Crystal record: Zn7SeTe6 (R-3m)

Zn7SeTe6 was derived from Cd7SeTe6 (R-3m; itself made from CdTe by substitution) by replacing Cd by Zn.

How was it computed?
The geometry is from PBE (VASP, 450 eV cutoff) under symmetry constraints. Values from the machine-learned potential PET-OMAD-S follow a separate relaxation.

Computing times, on virtual CPUs of a shared server
Method | k-points | One run
PBE (VASP) | 9×9×9 | 3.2 min on 16 CPUs
PET-OMAD-S | n/a | under 1 s on 1 CPU
One run is the wall time to compute the 14-atom cell from scratch, at fixed geometry with those k-points, plus any analysis of its bands, orbitals and charges, which differs between methods.

A machine-learned potential finds that this structure, once disturbed, distorts and gains at least 138 meV per atom. The density of states is a broadened average over interpolated bands, and can be 20% or more from the value at the Fermi level itself.

What does the calculation predict?
Method | Formation energy (eV/atom) | Volume per atom (Å³) | Bulk modulus (GPa) | Density of states within 0.4 eV of E_F (states/eV per atom)
PBE | −0.195 | 23.33 | n/a | 0.38
PET-OMAD-S | −0.198 | 22.01 | 63 | n/a

It has no band gap in PBE, and the states at the Fermi level are mainly Te p.

What is known of its stability?
At 0 K, PET-OMAD-S finds it unstable, with imaginary vibration at the zone centre (down to 49i cm⁻¹).

Where are the atoms?
data_Zn7SeTe6
_symmetry_space_group_name_H-M 'R-3m'
_symmetry_Int_Tables_number 166
_cell_length_a 4.017
_cell_length_b 4.017
_cell_length_c 70.089
_cell_angle_alpha 90
_cell_angle_beta 90
_cell_angle_gamma 120
loop_
_atom_site_label
_atom_site_fract_x
_atom_site_fract_y
_atom_site_fract_z
Se1 0 0 0.5
Zn1 0 0 0.1458
Zn2 0 0 0.4306
Zn3 0 0 0.2848
Zn4 0 0 0
Te1 0 0 0.2125
Te2 0 0 0.0725
Te3 0 0 0.3575